Relaxed structures: InAlAsSb

One point defect at a time was put into InAlAsSb: Al vacancy; As vacancy; In-on-As antisite. The perfect cell has 28 atoms. Its lattice was held, and the atoms relaxed.

InAlAsSb (R3m), relaxed in r2SCAN (VASP):
{"group": "R3m", "cell": {"a": 3.92, "c": 20.937}, "sites": [["Al", "3a", 0, 0, 0.9888], ["As", "3a", 0, 0, 0.2611], ["In", "3a", 0, 0, 0.5075], ["Sb", "3a", 0, 0, 0.7426]]}

A neutral Al vacancy in InAlAsSb (R3m), 28-atom cell, relaxed in r2SCAN (VASP):
{"group": "R3", "cell": {"a": 10.37, "c": 20.937}, "sites": [["Al", "9b", 0.0523, 0.2356, 0.6787], ["Al", "9b", 0.1356, 0.7066, 0.0108], ["As", "3a", 0, 0, 0.7395], ["As", "9b", 0.0383, 0.2357, 0.4003], ["As", "9b", 0.1291, 0.7178, 0.7454], ["In", "3a", 0, 0, 0.4889], ["In", "9b", 0.0447, 0.2328, 0.1565], ["In", "9b", 0.1444, 0.7227, 0.4893], ["Sb", "3a", 0, 0, 0.2569], ["Sb", "9b", 0.0262, 0.182, 0.9313], ["Sb", "9b", 0.1474, 0.7195, 0.2555]]}

A neutral As vacancy in InAlAsSb (R3m), 28-atom cell, relaxed in r2SCAN (VASP):
27
Lattice="5.8794 -1.1315 -6.979 3.9196 4.5259 6.979 1.9598 -5.6574 6.979" pbc="T T T"
As 5.917 -1.046 -1.593
Al 5.881 -3.302 -0.291
Al 7.896 0.047 -0.281
Al 4.113 0.182 -0.119
Sb 3.867 -2.151 1.382
Sb 9.87 1.259 1.373
Sb 7.933 -2.238 1.514
Sb 1.863 1.125 1.471
Sb 5.988 1.198 1.597
Sb 5.418 -5.274 1.878
In 5.891 -1.136 3.546
In 9.859 -1.088 3.538
In 3.839 2.148 3.529
In 7.793 -4.443 3.6
In 1.997 -1.176 3.594
In 7.978 2.298 3.552
In 3.781 -5.706 4.758
As 5.802 -3.352 5.391
As 9.785 -3.353 5.409
As 3.985 0.015 5.448
As 7.865 0.061 5.39
As 1.916 -3.442 5.472
Al 3.864 -2.298 6.649
Al 7.746 -2.303 6.617
Al 5.924 0.914 6.878
Al 11.147 -1.985 7.119
Sb 6.291 -1.041 8.729

A neutral As vacancy in InAlAsSb (R3m), 28-atom cell, relaxed in PBEsol (VASP):
27
Lattice="5.8283 -1.1217 -6.9825 3.8855 4.4866 6.9825 1.9428 -5.6082 6.9825" pbc="T T T"
As 5.924 -1.046 -1.644
Al 5.928 -3.277 -0.348
Al 7.845 0.075 -0.296
Al 4.119 0.121 -0.167
Sb 1.866 0.99 1.415
Sb 9.773 1.347 1.368
Sb 3.968 -2.25 1.474
Sb 7.887 -2.199 1.486
Sb 5.946 1.241 1.57
Sb 5.134 -5.132 2.021
In 7.763 -4.412 3.54
In 3.786 2.13 3.496
In 2.047 -1.206 3.608
In 5.897 -1.095 3.566
In 9.799 -1.017 3.56
In 7.883 2.311 3.586
In 3.657 -5.887 5.025
As 5.739 -3.392 5.306
As 9.702 -3.288 5.381
As 3.972 0.028 5.42
As 7.818 0.076 5.415
As 2.009 -3.471 5.474
Al 7.628 -2.302 6.58
Al 3.951 -2.265 6.712
Al 5.872 1.045 6.832
Al 10.853 -1.842 7.204
Sb 6.017 -1.058 8.613

A neutral In-on-As antisite in InAlAsSb (R3m), 28-atom cell, relaxed in r2SCAN (VASP):
{"group": "R3", "cell": {"a": 10.37, "c": 20.937}, "sites": [["Al", "3a", 0, 0, 0.1536], ["Al", "9b", 0.0576, 0.271, 0.8132], ["Al", "9b", 0.1378, 0.7065, 0.1554], ["As", "9b", 0.0387, 0.2334, 0.5494], ["As", "9b", 0.1419, 0.711, 0.8832], ["In", "3a", 0, 0, 0.6377], ["In", "3a", 0, 0, 0.8744], ["In", "9b", 0.0435, 0.2344, 0.3033], ["In", "9b", 0.1421, 0.7277, 0.6363], ["Sb", "3a", 0, 0, 0.4018], ["Sb", "9b", 0.0647, 0.2404, 0.0651], ["Sb", "9b", 0.1458, 0.7168, 0.405]]}

A neutral In-on-As antisite in InAlAsSb (R3m), 28-atom cell, relaxed in PBEsol (VASP):
{"group": "R3", "cell": {"a": 10.28, "c": 20.948}, "sites": [["Al", "3a", 0, 0, 0.5846], ["Al", "9b", 0.0603, 0.2719, 0.2414], ["Al", "9b", 0.136, 0.7053, 0.5837], ["As", "9b", 0.0384, 0.2351, 0.977], ["As", "9b", 0.1404, 0.711, 0.3135], ["In", "3a", 0, 0, 0.0638], ["In", "3a", 0, 0, 0.3032], ["In", "9b", 0.0431, 0.2353, 0.7325], ["In", "9b", 0.1442, 0.7303, 0.0643], ["Sb", "3a", 0, 0, 0.8309], ["Sb", "9b", 0.0672, 0.2377, 0.4942], ["Sb", "9b", 0.1481, 0.7169, 0.8326]]}
